Relaxed structures: Ti2FeIr

Films of Ti2FeIr with (110) faces were cut to different thicknesses. Each has the bulk's composition, and bare surfaces. The in-plane lattice was held at the bulk's, and all atoms relaxed.

The (110) surface of Ti2FeIr (P4/mmm), 4.2 Å film, spin-polarized, relaxed in PBEsol:
8
Lattice="6.1092 0 0 0 4.2169 0 0 0 15.1086" pbc="T T F"
Ti 1.461 2.108 6.492
Ti 4.648 2.108 6.492
Ir 3.055 0 6.615
Fe 0 0 6.743
Fe 0 2.108 8.366
Ir 3.055 2.108 8.494
Ti 1.461 0 8.617
Ti 4.648 0 8.617

The (110) surface of Ti2FeIr (P4/mmm), 4.2 Å film, spin-polarized, relaxed in r2SCAN (doubtful):
8
Lattice="6.1955 0 0 0 4.263 0 0 0 15.1086" pbc="T T F"
Ti 1.579 2.132 6.386
Ti 4.617 2.132 6.386
Ir 3.098 0 6.623
Fe 0 0 6.843
Fe 0 2.132 8.266
Ir 3.098 2.132 8.486
Ti 1.579 0 8.723
Ti 4.617 0 8.723

The (110) surface of Ti2FeIr (P4/mmm), 6.3 Å film, spin-polarized, relaxed in PBEsol:
12
Lattice="6.1092 0 0 0 4.2169 0 0 0 17.2171" pbc="T T F"
Ti 1.468 2.108 6.438
Ti 4.641 2.108 6.438
Ir 3.055 0 6.61
Fe 0 0 6.707
Ti 1.425 0 8.609
Ti 4.685 0 8.609
Fe 0 2.108 8.609
Ir 3.055 2.108 8.609
Fe 0 0 10.511
Ir 3.055 0 10.607
Ti 1.468 2.108 10.779
Ti 4.641 2.108 10.779

The (110) surface of Ti2FeIr (P4/mmm), 6.3 Å film, spin-polarized, relaxed in r2SCAN (doubtful):
12
Lattice="6.1955 0 0 0 4.263 0 0 0 17.2171" pbc="T T F"
Ti 1.553 2.132 6.384
Ti 4.642 2.132 6.384
Fe 0 0 6.589
Ir 3.098 0 6.602
Ti 1.49 0 8.609
Ti 4.705 0 8.609
Fe 0 2.132 8.609
Ir 3.098 2.132 8.609
Fe 0 0 10.629
Ir 3.098 0 10.615
Ti 1.553 2.132 10.834
Ti 4.642 2.132 10.834

The (110) surface of Ti2FeIr (P4/mmm), 8.4 Å film, spin-polarized, relaxed in PBEsol:
16
Lattice="6.1092 0 0 0 4.2169 0 0 0 19.3257" pbc="T T F"
Ti 1.478 2.108 6.41
Ti 4.631 2.108 6.41
Ir 3.055 0 6.619
Fe 0 0 6.75
Ti 1.431 0 8.578
Ti 4.678 0 8.578
Fe 0 2.108 8.583
Ir 3.055 2.108 8.598
Fe 0 0 10.742
Ir 3.055 0 10.728
Ti 1.431 2.108 10.748
Ti 4.678 2.108 10.748
Fe 0 2.108 12.576
Ir 3.055 2.108 12.707
Ti 1.478 0 12.916
Ti 4.631 0 12.916

The (110) surface of Ti2FeIr (P4/mmm), 8.4 Å film, spin-polarized, relaxed in r2SCAN (doubtful):
16
Lattice="6.1955 0 0 0 4.263 0 0 0 19.3257" pbc="T T F"
Ti 1.544 2.132 6.38
Ti 4.652 2.132 6.38
Fe 0 0 6.618
Ir 3.098 0 6.605
Fe 0 2.132 8.546
Ti 1.479 0 8.574
Ti 4.717 0 8.574
Ir 3.098 2.132 8.606
Ir 3.098 0 10.719
Fe 0 0 10.78
Ti 1.479 2.132 10.752
Ti 4.717 2.132 10.752
Fe 0 2.132 12.708
Ir 3.098 2.132 12.721
Ti 1.544 0 12.946
Ti 4.652 0 12.946
